Sc2SnTe (I-42d)

Sc2SnTe was modelled from In2SnTe (I-42d) by replacing In by Sc.

Our DFT code relaxed the cell in r2SCAN, with our DFT code's soft PAW datasets, plane waves to 500 eV, Gaussian smearing of 0.02 eV. That geometry also served for the hybrid HSE06 (our DFT code). A copy was also relaxed with PBEsol (our DFT code).

Computing times, on virtual CPUs of a shared AMD EPYC server
Method | k-points | One run
r2SCAN (our DFT code) | 5×5×5 | 72 s on 1 CPU
r2SCAN (VASP) | 5×5×5 | not given
PBEsol (our DFT code) | 5×5×5 | 42 s on 1 CPU
MS2 (VASP) | 5×5×5 | not given
HSE06 (our DFT code) | 3×3×3 | 1.9 min on 2 CPUs
revM06 (VASP) | 3×3×3 | not given
One run is the wall time to compute the 8-atom cell from scratch, at fixed geometry with those k-points, plus any analysis of its bands, orbitals and charges, which differs between methods. Semilocal runs correct the energies, forces and stresses of HSE06 (our DFT code) for a coarse k-mesh, and a single run's time leaves them out.

A machine-learned potential finds that this structure, once disturbed, distorts and gains at least 65 meV per atom. Spin-orbit coupling is left out of the properties listed below, though the crystal holds Te. The HSE06 k-mesh is coarse, which can put its gap about 0.1 eV off.

data_Sc2SnTe
_symmetry_space_group_name_H-M 'I-42d'
_symmetry_Int_Tables_number 122
_cell_length_a 6.507
_cell_length_b 6.507
_cell_length_c 13.545
_cell_angle_alpha 90
_cell_angle_beta 90
_cell_angle_gamma 90
loop_
_atom_site_label
_atom_site_fract_x
_atom_site_fract_y
_atom_site_fract_z
Sc1 0.25 0.2638 0.375
Sn1 0 0 0
Te1 0 0 0.5

Property | r2SCAN | HSE06 | PBEsol
Band gap (eV) | 0.56 | 0.82 | 0.22
Formation energy (eV/atom) | −0.533 | n/a | −0.327
Volume per atom (Å³) | 35.84 | n/a | 34.50
Harmonic-mean hole mass (m_e) | 0.88 | 0.82 | n/a
Highest TO phonon at Γ (cm⁻¹) | n/a | n/a | 232

In r2SCAN the gap is nearly direct; the valence edge is mainly Sn p and Sc d; the conduction edge is mainly Sc d. revM06 typically makes a semiconductor's gap 1.3 eV too wide. The hybrid revM06 in the program VASP disagrees on the band gap, giving 2.07 eV. OFR2 in the program VASP has no result, as it failed a test of convergence. The machine-learned potential SevenNet-l3i5 has no result, as it relaxes the crystal to another structure.

At 0 K, PBEsol finds it unstable, with imaginary vibration at the zone centre (down to 25i cm⁻¹).